Relaxed structures: Sr2FeO3F

Biaxial strain was applied to Sr2FeO3F in the (001) plane. Positive strain is tensile. The atoms and the rest of the lattice relaxed, so that the only stress is the imposed one.

Sr2FeO3F (P4/nmm), -0.5% biaxial strain in the (001) plane, spin-polarized, relaxed in PBE (GPAW):
{"group": "P4/nmm", "origin": 2, "cell": {"a": 3.859, "c": 13.391}, "sites": [["F", "2c", 0.25, 0.25, 0.5631], ["Fe", "2c", 0.25, 0.25, 0.7722], ["O", "2c", 0.25, 0.25, 0.9182], ["O", "4f", 0.25, 0.75, 0.2526], ["Sr", "2c", 0.25, 0.25, 0.104], ["Sr", "2c", 0.25, 0.25, 0.3763]]}

Sr2FeO3F (P4/nmm), +0.5% biaxial strain in the (001) plane, spin-polarized, relaxed in PBE (GPAW):
{"group": "P4/nmm", "origin": 2, "cell": {"a": 3.897, "c": 13.291}, "sites": [["F", "2c", 0.25, 0.25, 0.5633], ["Fe", "2c", 0.25, 0.25, 0.772], ["O", "2c", 0.25, 0.25, 0.9182], ["O", "4f", 0.25, 0.75, 0.2523], ["Sr", "2c", 0.25, 0.25, 0.1048], ["Sr", "2c", 0.25, 0.25, 0.3759]]}

Sr2FeO3F (P4/nmm), +1% biaxial strain in the (001) plane, spin-polarized, relaxed in PBE (GPAW):
{"group": "P4/nmm", "origin": 2, "cell": {"a": 3.917, "c": 13.242}, "sites": [["F", "2c", 0.25, 0.25, 0.5634], ["Fe", "2c", 0.25, 0.25, 0.7719], ["O", "2c", 0.25, 0.25, 0.9183], ["O", "4f", 0.25, 0.75, 0.2522], ["Sr", "2c", 0.25, 0.25, 0.1052], ["Sr", "2c", 0.25, 0.25, 0.3757]]}

Sr2FeO3F (P4/nmm), +1% biaxial strain in the (001) plane, other dimensions held, spin-polarized, relaxed in PBE (GPAW):
{"group": "P4/nmm", "origin": 2, "cell": {"a": 3.917, "c": 13.341}, "sites": [["F", "2c", 0.25, 0.25, 0.563], ["Fe", "2c", 0.25, 0.25, 0.7725], ["O", "2c", 0.25, 0.25, 0.9181], ["O", "4f", 0.25, 0.75, 0.2518], ["Sr", "2c", 0.25, 0.25, 0.105], ["Sr", "2c", 0.25, 0.25, 0.3754]]}
